PbAl2S4 (P4/nbm)

PbAl2S4 was derived from BaAl2S4 (P4/nbm) by replacing Ba by Pb.

Method
VASP relaxed the cell in HSE06, with PBE PAW potentials (Al, S, Pb_d), a 520 eV cutoff, Gaussian smearing of 0.02 eV, 25% exact exchange screened at 0.2 1/Å, and energies, forces and stresses corrected to twice the k-points along each axis by r2SCAN's change. A copy was also relaxed with r2SCAN (VASP) and the machine-learned potential PET-MAD-S 1.6.

Computing times, on virtual CPUs of a shared Intel Xeon server
Method | k-points | One run
HSE06 (VASP) | 2×2×3 | 4.4 min on 6 CPUs
r2SCAN (VASP) | 4×4×5 | 3.7 min on 2 CPUs
revTPSS (VASP) | 4×4×5 | 7.3 min on 1 CPU
mBEEF (VASP) | 4×4×5 | 6.4 min on 1 CPU
r2SCAN0 (VASP) | 2×2×3 | 4.5 min on 4 CPUs
PET-MAD-S 1.6 | n/a | under 1 s on 1 CPU
One run is the wall time to compute the 14-atom cell from scratch, at fixed geometry with those k-points, plus any analysis of its bands, orbitals and charges, which differs between methods. Semilocal runs correct the energies, forces and stresses of HSE06 (VASP) for a coarse k-mesh, and a single run's time leaves them out.

Spin-orbit coupling is left out of the properties listed below, though the crystal holds Pb. The formation energy's elemental references include the S8 molecule. The HSE06 k-mesh is coarse, which can put its gap about 0.05 eV off.

Structure
{"space_group": "P4/nbm (No. 125, origin choice 1)", "abc_angstrom": [7.42, 7.42, 5.912], "angles": [90, 90, 90], "sites": [["Al", "2c", 0, 0.5, 0], ["Al", "2d", 0, 0.5, 0.5], ["S", "8m", 0.1629, 0.3371, 0.2469], ["Pb", "2a", 0, 0, 0]]}

Properties
Property | Method and value
Band gap (eV) | HSE06 gives 2.88, r2SCAN gives 2.46
Formation energy (eV/atom) | HSE06 gives −1.045, r2SCAN gives −1.132, PET-MAD-S 1.6 gives −1.148
Volume per atom (Å³) | HSE06 gives 23.25, r2SCAN gives 23.31, PET-MAD-S 1.6 gives 23.26
Harmonic-mean electron mass (m_e) | r2SCAN gives 0.552

In HSE06 the gap is direct. r2SCAN0 typically makes a semiconductor's gap 0.7 eV too wide. The hybrid r2SCAN0 in the program VASP disagrees on the band gap, giving 3.77 eV.

Stability
At 0 K, PET-MAD-S 1.6 finds a vibration that is very soft or unstable.